Ge2SbCl (R-3m)

This crystal was built from Ge2PCl (Cm; itself made from GeTe by substitution) by replacing P by Sb.

The geometry is from PBEsol (VASP, 500 eV cutoff) under symmetry constraints. Values from the machine-learned potential PET-OMat-S follow a separate relaxation.

Computing times, on virtual CPUs of a shared server
Method | k-points | One run
PBEsol (VASP) | 11×11×11 | 2 min on 1 CPU
r2SCAN (VASP) | 11×11×11 | 4.4 min on 1 CPU
PET-OMat-S | n/a | under 1 s on 1 CPU
One run is the wall time to compute the 4-atom cell from scratch, at fixed geometry with those k-points, plus any analysis of its bands, orbitals and charges, which differs between methods.

A machine-learned potential finds that this structure, once disturbed, distorts and gains at least 12 meV per atom. The density of states is a broadened average over interpolated bands, and can be 20% or more from the value at the Fermi level itself. The orbitals' densities at the program's own Fermi level add up to more than the PBEsol density of states. Two such values in three are over 10% too low, and some by half.

The crystal is trigonal (R-3m). Its primitive cell in extended XYZ format, in Å:
4
Lattice="3.5665 -2.0596 -0.0777 3.5665 2.0596 -0.0777 -2.2364 0 6.5383" pbc="T T T"
Sb 0.207 0 4.897
Cl 4.891 0 1.55
Ge -2.138 0 6.471
Ge 2.551 0 3.322

Property | Method and value
Formation energy (eV/atom) | PBEsol gives −0.100, PET-OMat-S gives −0.137
Volume per atom (Å³) | PBEsol gives 23.84, PET-OMat-S gives 25.43
Bulk modulus (GPa) | PET-OMat-S gives 42
Density of states at E_F (states/eV per atom) | PBEsol gives 0.05

It has no band gap in PBEsol.

At 0 K, PET-OMat-S finds it unstable, with imaginary vibration at the zone centre (down to 36i cm⁻¹).